Relaxed structures: Ti6Sn2O

In Ti6Sn2O, every Ti atom was replaced by V, Zr or Mo. Each began in the structure of Ti6Sn2O, and the atoms and the lattice relaxed within its symmetry.

Ti6Sn2O (Fm-3m), relaxed in PBEsol+U (VASP):
{"group": "Fm-3m", "cell": {"a": 8.435}, "sites": [["O", "4a", 0, 0, 0], ["Sn", "8c", 0.25, 0.25, 0.25], ["Ti", "24e", 0, 0, 0.2568]]}

Ti6Sn2O (Fm-3m), relaxed in SG4 (VASP):
{"group": "Fm-3m", "cell": {"a": 8.262}, "sites": [["O", "4a", 0, 0, 0], ["Sn", "8c", 0.25, 0.25, 0.25], ["Ti", "24e", 0, 0, 0.2563]]}

Ti6Sn2O (Fm-3m), relaxed in r2SCAN+rVV10 (our DFT code):
{"group": "Fm-3m", "cell": {"a": 8.3}, "sites": [["O", "4a", 0, 0, 0], ["Sn", "8c", 0.25, 0.25, 0.25], ["Ti", "24e", 0, 0, 0.2567]]}

Ti6Sn2O (Fm-3m), relaxed in HSE06 (our DFT code):
{"group": "Fm-3m", "cell": {"a": 8.291}, "sites": [["O", "4a", 0, 0, 0], ["Sn", "8c", 0.25, 0.25, 0.25], ["Ti", "24e", 0, 0, 0.2571]]}

V6Sn2O (Fm-3m), relaxed in PBEsol (our DFT code):
{"group": "Fm-3m", "cell": {"a": 7.877}, "sites": [["O", "4a", 0, 0, 0], ["Sn", "8c", 0.25, 0.25, 0.25], ["V", "24e", 0, 0, 0.2585]]}

V6Sn2O (Fm-3m), relaxed in SG4 (VASP):
{"group": "Fm-3m", "cell": {"a": 7.89}, "sites": [["O", "4a", 0, 0, 0], ["Sn", "8c", 0.25, 0.25, 0.25], ["V", "24e", 0, 0, 0.2584]]}

V6Sn2O (Fm-3m), relaxed in r2SCAN+rVV10 (our DFT code):
{"group": "Fm-3m", "cell": {"a": 7.911}, "sites": [["O", "4a", 0, 0, 0], ["Sn", "8c", 0.25, 0.25, 0.25], ["V", "24e", 0, 0, 0.2599]]}

V6Sn2O (Fm-3m), relaxed in HSE06 (our DFT code):
{"group": "Fm-3m", "cell": {"a": 7.887}, "sites": [["O", "4a", 0, 0, 0], ["Sn", "8c", 0.25, 0.25, 0.25], ["V", "24e", 0, 0, 0.2609]]}

Zr6Sn2O (Fm-3m), relaxed in PBEsol (our DFT code):
{"group": "Fm-3m", "cell": {"a": 8.885}, "sites": [["O", "4a", 0, 0, 0], ["Sn", "8c", 0.25, 0.25, 0.25], ["Zr", "24e", 0, 0, 0.2537]]}

Zr6Sn2O (Fm-3m), relaxed in SG4 (VASP):
{"group": "Fm-3m", "cell": {"a": 8.892}, "sites": [["O", "4a", 0, 0, 0], ["Sn", "8c", 0.25, 0.25, 0.25], ["Zr", "24e", 0, 0, 0.2536]]}

Zr6Sn2O (Fm-3m), relaxed in r2SCAN+rVV10 (our DFT code):
{"group": "Fm-3m", "cell": {"a": 8.949}, "sites": [["O", "4a", 0, 0, 0], ["Sn", "8c", 0.25, 0.25, 0.25], ["Zr", "24e", 0, 0, 0.2542]]}

Zr6Sn2O (Fm-3m), relaxed in HSE06 (our DFT code):
{"group": "Fm-3m", "cell": {"a": 8.947}, "sites": [["O", "4a", 0, 0, 0], ["Sn", "8c", 0.25, 0.25, 0.25], ["Zr", "24e", 0, 0, 0.2541]]}

Mo6Sn2O (Fm-3m), relaxed in PBEsol (our DFT code):
{"group": "Fm-3m", "cell": {"a": 8.186}, "sites": [["Mo", "24e", 0, 0, 0.2672], ["O", "4a", 0, 0, 0], ["Sn", "8c", 0.25, 0.25, 0.25]]}

Mo6Sn2O (Fm-3m), relaxed in PBEsol+U (VASP):
{"group": "Fm-3m", "cell": {"a": 8.258}, "sites": [["Mo", "24e", 0, 0, 0.268], ["O", "4a", 0, 0, 0], ["Sn", "8c", 0.25, 0.25, 0.25]]}

Mo6Sn2O (Fm-3m), relaxed in SG4 (VASP):
{"group": "Fm-3m", "cell": {"a": 8.188}, "sites": [["Mo", "24e", 0, 0, 0.2667], ["O", "4a", 0, 0, 0], ["Sn", "8c", 0.25, 0.25, 0.25]]}

Mo6Sn2O (Fm-3m), relaxed in r2SCAN+rVV10 (our DFT code):
{"group": "Fm-3m", "cell": {"a": 8.224}, "sites": [["Mo", "24e", 0, 0, 0.2679], ["O", "4a", 0, 0, 0], ["Sn", "8c", 0.25, 0.25, 0.25]]}

Mo6Sn2O (Fm-3m), relaxed in HSE06 (our DFT code):
{"group": "Fm-3m", "cell": {"a": 8.201}, "sites": [["Mo", "24e", 0, 0, 0.2682], ["O", "4a", 0, 0, 0], ["Sn", "8c", 0.25, 0.25, 0.25]]}

Zr6Sn2O (Fm-3m), held on the lattice of Ti6Sn2O, relaxed in r2SCAN (our DFT code):
{"group": "Fm-3m", "cell": {"a": 8.324}, "sites": [["O", "4a", 0, 0, 0], ["Sn", "8c", 0.25, 0.25, 0.25], ["Zr", "24e", 0, 0, 0.2558]]}

Zr6Sn2O (Fm-3m), held on the lattice of Ti6Sn2O, relaxed in PBEsol (our DFT code):
{"group": "Fm-3m", "cell": {"a": 8.251}, "sites": [["O", "4a", 0, 0, 0], ["Sn", "8c", 0.25, 0.25, 0.25], ["Zr", "24e", 0, 0, 0.2557]]}

Zr6Sn2O (Fm-3m), held on the lattice of Ti6Sn2O, relaxed in SG4 (VASP):
{"group": "Fm-3m", "cell": {"a": 8.262}, "sites": [["O", "4a", 0, 0, 0], ["Sn", "8c", 0.25, 0.25, 0.25], ["Zr", "24e", 0, 0, 0.2556]]}

Zr6Sn2O (Fm-3m), held on the lattice of Ti6Sn2O, relaxed in r2SCAN+rVV10 (our DFT code):
{"group": "Fm-3m", "cell": {"a": 8.3}, "sites": [["O", "4a", 0, 0, 0], ["Sn", "8c", 0.25, 0.25, 0.25], ["Zr", "24e", 0, 0, 0.2558]]}

Zr6Sn2O (Fm-3m), held on the lattice of Ti6Sn2O, relaxed in HSE06 (our DFT code):
{"group": "Fm-3m", "cell": {"a": 8.291}, "sites": [["O", "4a", 0, 0, 0], ["Sn", "8c", 0.25, 0.25, 0.25], ["Zr", "24e", 0, 0, 0.2554]]}
